Computed properties of La2RuPtSi6 (Amm2)

This crystal was derived from LaPtGe3 (I4mm) by replacing Ge by Si, then replacing 50% of the Pt by Ru in an ordered pattern.

Method
Structure relaxed by PBEsol in a DFT program. Relaxed separately: the hybrid HSE06 and the machine-learned potential PET-OMat-S.

Computing times, on virtual CPUs of a shared Intel Xeon server
Method | k-points | One run
PBEsol | 6×6×5 | 1.8 min on 1 CPU
r2SCAN | 6×6×5 | 2.6 min on 1 CPU
HISS | 6×6×5 | 3.6 min on 4 CPUs
HSE06 | 6×6×5 | 4.3 min on 4 CPUs
PET-OMat-S | n/a | under 1 s on 1 CPU
PBEsol+DMFT (w2dynamics) | 6×6×6 | not given
One run is the wall time to compute the 10-atom cell from scratch, at fixed geometry with those k-points, plus any analysis of its bands, orbitals and charges, which differs between methods. DMFT's k-points and times are for primitive cells, which can have fewer atoms, and one run covers its bands and all the iterations of its loop.

HSE06 tends to make a metal's bands too wide and its moments too large, so a GGA is often nearer to measurement. The density of states is a broadened average over interpolated bands, and can be 20% or more from the value at the Fermi level itself.

Structure
data_La2RuPtSi6
_symmetry_space_group_name_H-M 'Amm2'
_symmetry_Int_Tables_number 38
_cell_length_a 6.016
_cell_length_b 6.025
_cell_length_c 9.837
_cell_angle_alpha 90
_cell_angle_beta 90
_cell_angle_gamma 90
loop_
_atom_site_label
_atom_site_fract_x
_atom_site_fract_y
_atom_site_fract_z
Si1 0 0 0.4113
Si2 0.5 0 0.9086
Si3 0.2438 0.2569 0.2619
La1 0 0 0.0001
La2 0.5 0 0.4956
Ru1 0 0 0.6502
Pt1 0.5 0 0.1541

Properties
Formation energy (eV/atom): PBEsol gives −0.860, HSE06 gives −0.887, PET-OMat-S gives −0.794
Volume per atom (Å³): PBEsol gives 17.83, HSE06 gives 18.03, PET-OMat-S gives 18.36
Bulk modulus (GPa): PBEsol gives 127, HSE06 gives 127, PET-OMat-S gives 113
Density of states within 0.4 eV of E_F (states/eV per atom): PBEsol gives 0.33, HSE06 gives 0.26
Shear modulus (GPa): PBEsol gives 67, HSE06 gives 72, PET-OMat-S gives 57
Debye temperature from elasticity (K): PBEsol gives 396, HSE06 gives 411, PET-OMat-S gives 367

It has no band gap in PBEsol. It has none in HISS or HSE06 either. Dynamical mean-field theory (PBEsol+DMFT in w2dynamics; U = 4.7 eV and J = 0.62 eV on Ru d; no 4f states) describes the paramagnet at 600 K. Such results depend on U and J. The paramagnet is a Fermi liquid. It has a mass enhancement of 1.0 and no large unscreened d moment.

Stability
At 0 K, PBEsol finds no imaginary vibration at the zone centre. Its PBEsol energy of mixing from LaPtSi3 and LaRuSi3 in the I4mm structure is −13 meV/atom.